Relaxed structures: MgTaRuCo

In MgTaRuCo, one Co atom in 8 was replaced by Ni, Rh or Ir. All runs used one cell of 32 atoms, in which the atoms and the lattice relaxed.

MgTaRuCo (F-43m), relaxed in HISS:
{"group": "F-43m", "cell": {"a": 6.065}, "sites": [["Co", "4d", 0.25, 0.25, 0.75], ["Mg", "4a", 0, 0, 0], ["Ru", "4c", 0.25, 0.25, 0.25], ["Ta", "4b", 0, 0, 0.5]]}

MgTaRuCo (F-43m), relaxed in HSE06:
{"group": "F-43m", "cell": {"a": 6.088}, "sites": [["Co", "4d", 0.25, 0.25, 0.75], ["Mg", "4a", 0, 0, 0], ["Ru", "4c", 0.25, 0.25, 0.25], ["Ta", "4b", 0, 0, 0.5]]}

Ni substituting for Co in MgTaRuCo (F-43m), 1 in 8, relaxed in r2SCAN:
{"group": "F-43m", "cell": {"a": 12.219}, "sites": [["Co", "4c", 0.25, 0.25, 0.25], ["Co", "24f", 0, 0, 0.2498], ["Mg", "16e", 0.125, 0.125, 0.625], ["Mg", "16e", 0.1254, 0.1254, 0.1254], ["Ni", "4d", 0.25, 0.25, 0.75], ["Ru", "4a", 0, 0, 0], ["Ru", "4b", 0, 0, 0.5], ["Ru", "24g", 0.0003, 0.25, 0.75], ["Ta", "16e", 0.124, 0.124, 0.876], ["Ta", "16e", 0.1251, 0.1251, 0.3749]]}

Ni substituting for Co in MgTaRuCo (F-43m), 1 in 8, relaxed in PBEsol:
{"group": "F-43m", "cell": {"a": 12.172}, "sites": [["Co", "4c", 0.25, 0.25, 0.25], ["Co", "24f", 0, 0, 0.2498], ["Mg", "16e", 0.125, 0.125, 0.625], ["Mg", "16e", 0.1254, 0.1254, 0.1254], ["Ni", "4d", 0.25, 0.25, 0.75], ["Ru", "4a", 0, 0, 0], ["Ru", "4b", 0, 0, 0.5], ["Ru", "24g", 0.0004, 0.25, 0.75], ["Ta", "16e", 0.1239, 0.1239, 0.8761], ["Ta", "16e", 0.125, 0.125, 0.375]]}

Ni substituting for Co in MgTaRuCo (F-43m), 1 in 8, relaxed in HISS:
{"group": "F-43m", "cell": {"a": 12.14}, "sites": [["Co", "4c", 0.25, 0.25, 0.25], ["Co", "24f", 0, 0, 0.25], ["Mg", "16e", 0.125, 0.125, 0.625], ["Mg", "16e", 0.1253, 0.1253, 0.1253], ["Ni", "4d", 0.25, 0.25, 0.75], ["Ru", "4a", 0, 0, 0], ["Ru", "4b", 0, 0, 0.5], ["Ru", "24g", 0.0001, 0.25, 0.25], ["Ta", "16e", 0.1242, 0.1242, 0.8758], ["Ta", "16e", 0.1252, 0.1252, 0.3748]]}

Ni substituting for Co in MgTaRuCo (F-43m), 1 in 8, relaxed in HSE06:
{"group": "F-43m", "cell": {"a": 12.185}, "sites": [["Co", "4c", 0.25, 0.25, 0.25], ["Co", "24f", 0, 0, 0.25], ["Mg", "16e", 0.125, 0.125, 0.625], ["Mg", "16e", 0.1254, 0.1254, 0.1254], ["Ni", "4d", 0.25, 0.25, 0.75], ["Ru", "4a", 0, 0, 0], ["Ru", "4b", 0, 0, 0.5], ["Ru", "24g", 0.0001, 0.25, 0.75], ["Ta", "16e", 0.1241, 0.1241, 0.8759], ["Ta", "16e", 0.1252, 0.1252, 0.3748]]}

Rh substituting for Co in MgTaRuCo (F-43m), 1 in 8, relaxed in r2SCAN:
{"group": "F-43m", "cell": {"a": 12.241}, "sites": [["Co", "4c", 0.25, 0.25, 0.25], ["Co", "24f", 0, 0, 0.2495], ["Mg", "16e", 0.1239, 0.1239, 0.6239], ["Mg", "16e", 0.1253, 0.1253, 0.1253], ["Rh", "4d", 0.25, 0.25, 0.75], ["Ru", "4a", 0, 0, 0], ["Ru", "4b", 0, 0, 0.5], ["Ru", "24g", 0.0007, 0.25, 0.25], ["Ta", "16e", 0.1237, 0.1237, 0.8763], ["Ta", "16e", 0.1253, 0.1253, 0.3747]]}

Rh substituting for Co in MgTaRuCo (F-43m), 1 in 8, relaxed in PBEsol:
{"group": "F-43m", "cell": {"a": 12.193}, "sites": [["Co", "4c", 0.25, 0.25, 0.25], ["Co", "24f", 0, 0, 0.2494], ["Mg", "16e", 0.1238, 0.1238, 0.6238], ["Mg", "16e", 0.1254, 0.1254, 0.1254], ["Rh", "4d", 0.25, 0.25, 0.75], ["Ru", "4a", 0, 0, 0], ["Ru", "4b", 0, 0, 0.5], ["Ru", "24g", 0.0005, 0.25, 0.25], ["Ta", "16e", 0.1236, 0.1236, 0.8764], ["Ta", "16e", 0.1253, 0.1253, 0.3747]]}

Rh substituting for Co in MgTaRuCo (F-43m), 1 in 8, relaxed in HISS:
{"group": "F-43m", "cell": {"a": 12.162}, "sites": [["Co", "4c", 0.25, 0.25, 0.25], ["Co", "24f", 0, 0, 0.2497], ["Mg", "16e", 0.1238, 0.1238, 0.6238], ["Mg", "16e", 0.1253, 0.1253, 0.1253], ["Rh", "4d", 0.25, 0.25, 0.75], ["Ru", "4a", 0, 0, 0], ["Ru", "4b", 0, 0, 0.5], ["Ru", "24g", 0.0007, 0.25, 0.25], ["Ta", "16e", 0.1239, 0.1239, 0.8761], ["Ta", "16e", 0.1253, 0.1253, 0.3747]]}

Rh substituting for Co in MgTaRuCo (F-43m), 1 in 8, relaxed in HSE06:
{"group": "F-43m", "cell": {"a": 12.206}, "sites": [["Co", "4c", 0.25, 0.25, 0.25], ["Co", "24f", 0, 0, 0.2496], ["Mg", "16e", 0.1239, 0.1239, 0.6239], ["Mg", "16e", 0.1253, 0.1253, 0.1253], ["Rh", "4d", 0.25, 0.25, 0.75], ["Ru", "4a", 0, 0, 0], ["Ru", "4b", 0, 0, 0.5], ["Ru", "24g", 0.0008, 0.25, 0.25], ["Ta", "16e", 0.1239, 0.1239, 0.8761], ["Ta", "16e", 0.1253, 0.1253, 0.3747]]}

Ir substituting for Co in MgTaRuCo (F-43m), 1 in 8, relaxed in r2SCAN:
{"group": "F-43m", "cell": {"a": 12.246}, "sites": [["Co", "4c", 0.25, 0.25, 0.25], ["Co", "24f", 0, 0, 0.2495], ["Ir", "4d", 0.25, 0.25, 0.75], ["Mg", "16e", 0.1234, 0.1234, 0.6234], ["Mg", "16e", 0.1252, 0.1252, 0.1252], ["Ru", "4a", 0, 0, 0], ["Ru", "4b", 0, 0, 0.5], ["Ru", "24g", 0.0008, 0.25, 0.25], ["Ta", "16e", 0.1238, 0.1238, 0.8762], ["Ta", "16e", 0.1254, 0.1254, 0.3746]]}

Ir substituting for Co in MgTaRuCo (F-43m), 1 in 8, relaxed in PBEsol:
{"group": "F-43m", "cell": {"a": 12.198}, "sites": [["Co", "4c", 0.25, 0.25, 0.25], ["Co", "24f", 0, 0, 0.2494], ["Ir", "4d", 0.25, 0.25, 0.75], ["Mg", "16e", 0.1233, 0.1233, 0.6233], ["Mg", "16e", 0.1253, 0.1253, 0.1253], ["Ru", "4a", 0, 0, 0], ["Ru", "4b", 0, 0, 0.5], ["Ru", "24g", 0.0005, 0.25, 0.25], ["Ta", "16e", 0.1236, 0.1236, 0.8764], ["Ta", "16e", 0.1254, 0.1254, 0.3746]]}

Ir substituting for Co in MgTaRuCo (F-43m), 1 in 8, relaxed in HISS:
{"group": "F-43m", "cell": {"a": 12.166}, "sites": [["Co", "4c", 0.25, 0.25, 0.25], ["Co", "24f", 0, 0, 0.2497], ["Ir", "4d", 0.25, 0.25, 0.75], ["Mg", "16e", 0.1234, 0.1234, 0.6234], ["Mg", "16e", 0.1252, 0.1252, 0.1252], ["Ru", "4a", 0, 0, 0], ["Ru", "4b", 0, 0, 0.5], ["Ru", "24g", 0.0007, 0.25, 0.25], ["Ta", "16e", 0.124, 0.124, 0.876], ["Ta", "16e", 0.1253, 0.1253, 0.3747]]}

Ir substituting for Co in MgTaRuCo (F-43m), 1 in 8, relaxed in HSE06:
{"group": "F-43m", "cell": {"a": 12.211}, "sites": [["Co", "4c", 0.25, 0.25, 0.25], ["Co", "24f", 0, 0, 0.2496], ["Ir", "4d", 0.25, 0.25, 0.75], ["Mg", "16e", 0.1234, 0.1234, 0.6234], ["Mg", "16e", 0.1251, 0.1251, 0.1251], ["Ru", "4a", 0, 0, 0], ["Ru", "4b", 0, 0, 0.5], ["Ru", "24g", 0.0008, 0.25, 0.25], ["Ta", "16e", 0.1239, 0.1239, 0.8761], ["Ta", "16e", 0.1253, 0.1253, 0.3747]]}
